Relaxed structures: FePd3

The amount of Sb in FePd3 was varied, by putting it in place of one Fe atom in cells of 36 and 16 atoms. In each cell the atoms and the lattice relaxed.

FePd3 (Pm-3m), spin-polarized, relaxed in revTPSS (VASP):
{"group": "Pm-3m", "cell": {"a": 3.833}, "sites": [["Fe", "1a", 0, 0, 0], ["Pd", "3c", 0, 0.5, 0.5]]}

Sb substituting for Fe in FePd3 (Pm-3m), 11.1% Sb, spin-polarized, relaxed in r2SCAN (our DFT code):
{"group": "R-3", "cell": {"a": 9.503, "c": 20.151}, "sites": [["Fe", "6c", 0, 0, 0.3335], ["Fe", "18f", 0.0006, 0.6651, 0.1118], ["Pd", "9e", 0, 0.5, 0], ["Pd", "18f", 0.001, 0.8305, 0.8868], ["Pd", "18f", 0.0018, 0.835, 0.2229], ["Pd", "18f", 0.0028, 0.1677, 0.4446], ["Pd", "18f", 0.0059, 0.5031, 0.333], ["Sb", "3a", 0, 0, 0]]}

Sb substituting for Fe in FePd3 (Pm-3m), 11.1% Sb, spin-polarized, relaxed in PBEsol (our DFT code):
{"group": "R-3", "cell": {"a": 9.42, "c": 19.975}, "sites": [["Fe", "6c", 0, 0, 0.3336], ["Fe", "18f", 0.0006, 0.6656, 0.1116], ["Pd", "9e", 0, 0.5, 0], ["Pd", "18f", 0.001, 0.8304, 0.8867], ["Pd", "18f", 0.0017, 0.8349, 0.2229], ["Pd", "18f", 0.0025, 0.1675, 0.4446], ["Pd", "18f", 0.0059, 0.5032, 0.333], ["Sb", "3a", 0, 0, 0]]}

Sb substituting for Fe in FePd3 (Pm-3m), 11.1% Sb, spin-polarized, relaxed in HSE06 (our DFT code):
{"group": "R-3", "cell": {"a": 9.521, "c": 20.188}, "sites": [["Fe", "6c", 0, 0, 0.3332], ["Fe", "18f", 0.0005, 0.6644, 0.1121], ["Pd", "9e", 0, 0.5, 0], ["Pd", "18f", 0.0009, 0.8312, 0.8873], ["Pd", "18f", 0.0018, 0.8349, 0.2227], ["Pd", "18f", 0.0026, 0.1676, 0.4446], ["Pd", "18f", 0.0047, 0.5024, 0.3331], ["Sb", "3a", 0, 0, 0]]}

Sb substituting for Fe in FePd3 (Pm-3m), 25% Sb, spin-polarized, relaxed in r2SCAN (our DFT code):
{"group": "Im-3m", "cell": {"a": 7.803}, "sites": [["Fe", "6b", 0, 0, 0.5], ["Pd", "24h", 0, 0.2533, 0.2533], ["Sb", "2a", 0, 0, 0]]}

Sb substituting for Fe in FePd3 (Pm-3m), 25% Sb, spin-polarized, relaxed in PBEsol (our DFT code):
{"group": "Im-3m", "cell": {"a": 7.736}, "sites": [["Fe", "6b", 0, 0, 0.5], ["Pd", "24h", 0, 0.2534, 0.2534], ["Sb", "2a", 0, 0, 0]]}

Sb substituting for Fe in FePd3 (Pm-3m), 25% Sb, spin-polarized, relaxed in LDA (Quantum ESPRESSO):
{"group": "Im-3m", "cell": {"a": 7.672}, "sites": [["Fe", "6b", 0, 0, 0.5], ["Pd", "24h", 0, 0.2537, 0.2537], ["Sb", "2a", 0, 0, 0]]}

Sb substituting for Fe in FePd3 (Pm-3m), 25% Sb, spin-polarized, relaxed in revTPSS (VASP):
{"group": "Im-3m", "cell": {"a": 7.744}, "sites": [["Fe", "6b", 0, 0, 0.5], ["Pd", "24h", 0, 0.253, 0.253], ["Sb", "2a", 0, 0, 0]]}

Sb substituting for Fe in FePd3 (Pm-3m), 25% Sb, spin-polarized, relaxed in HSE06 (our DFT code):
{"group": "Im-3m", "cell": {"a": 7.811}, "sites": [["Fe", "6b", 0, 0, 0.5], ["Pd", "24h", 0, 0.2525, 0.2525], ["Sb", "2a", 0, 0, 0]]}
